Relaxed structures: Zr3CN2

A uniaxial stress strained Zr3CN2 along [100]. Positive strain is tensile. Indices refer to the conventional cell of the ordered crystal (C2/m). On the cubic axes of the simpler crystal in which C and N aren't told apart, [100] is of the type <211>. The atoms and the rest of the lattice relaxed, so that the only stress is the imposed one.

Zr3CN2 (C2/m), relaxed in PBE (Quantum ESPRESSO):
{"group": "C2/m", "cell": {"a": 17.013, "b": 3.277, "c": 5.675, "beta": 109.45}, "sites": [["C", "4i", 0.085, 0, 0.2527], ["N", "4i", 0.0843, 0.5, 0.75], ["N", "4i", 0.2489, 0.5, 0.2463], ["Zr", "2b", 0, 0.5, 0], ["Zr", "2c", 0, 0, 0.5], ["Zr", "4i", 0.1657, 0, 0.0003], ["Zr", "4i", 0.1661, 0.5, 0.4985]]}

Zr3CN2 (C2/m), +1% uniaxial strain along [100], relaxed in PBE (Quantum ESPRESSO):
{"group": "C2/m", "cell": {"a": 17.118, "b": 3.271, "c": 5.666, "beta": 108.98}, "sites": [["C", "4i", 0.085, 0, 0.4171], ["N", "4i", 0.0842, 0.5, 0.9184], ["N", "4i", 0.2488, 0.5, 0.7514], ["Zr", "2a", 0, 0, 0], ["Zr", "2d", 0, 0.5, 0.5], ["Zr", "4i", 0.1656, 0, 0.8305], ["Zr", "4i", 0.1661, 0.5, 0.3333]]}

Zr3CN2 (C2/m), +2% uniaxial strain along [100], relaxed in PBE (Quantum ESPRESSO):
{"group": "C2/m", "cell": {"a": 17.212, "b": 3.265, "c": 5.657, "beta": 108.43}, "sites": [["C", "4i", 0.085, 0.5, 0.917], ["N", "4i", 0.0842, 0, 0.4182], ["N", "4i", 0.2488, 0, 0.2513], ["Zr", "2a", 0, 0, 0], ["Zr", "2d", 0, 0.5, 0.5], ["Zr", "4i", 0.1654, 0.5, 0.3298], ["Zr", "4i", 0.166, 0, 0.8329]]}

Zr3CN2 (C2/m), +3% uniaxial strain along [100], relaxed in PBE (Quantum ESPRESSO):
{"group": "C2/m", "cell": {"a": 17.304, "b": 3.259, "c": 5.65, "beta": 107.88}, "sites": [["C", "4i", 0.085, 0, 0.4169], ["N", "4i", 0.0841, 0.5, 0.918], ["N", "4i", 0.2486, 0.5, 0.7511], ["Zr", "2a", 0, 0, 0], ["Zr", "2d", 0, 0.5, 0.5], ["Zr", "4i", 0.1653, 0, 0.8291], ["Zr", "4i", 0.166, 0.5, 0.3325]]}

Zr3CN2 (C2/m), +3% uniaxial strain along [100], other dimensions held, relaxed in PBE (Quantum ESPRESSO):
{"group": "C2/m", "cell": {"a": 17.331, "b": 3.277, "c": 5.694, "beta": 108.16}, "sites": [["C", "4i", 0.085, 0, 0.417], ["N", "4i", 0.0842, 0.5, 0.9182], ["N", "4i", 0.2487, 0.5, 0.7512], ["Zr", "2a", 0, 0, 0], ["Zr", "2d", 0, 0.5, 0.5], ["Zr", "4i", 0.1653, 0, 0.8288], ["Zr", "4i", 0.1659, 0.5, 0.3326]]}
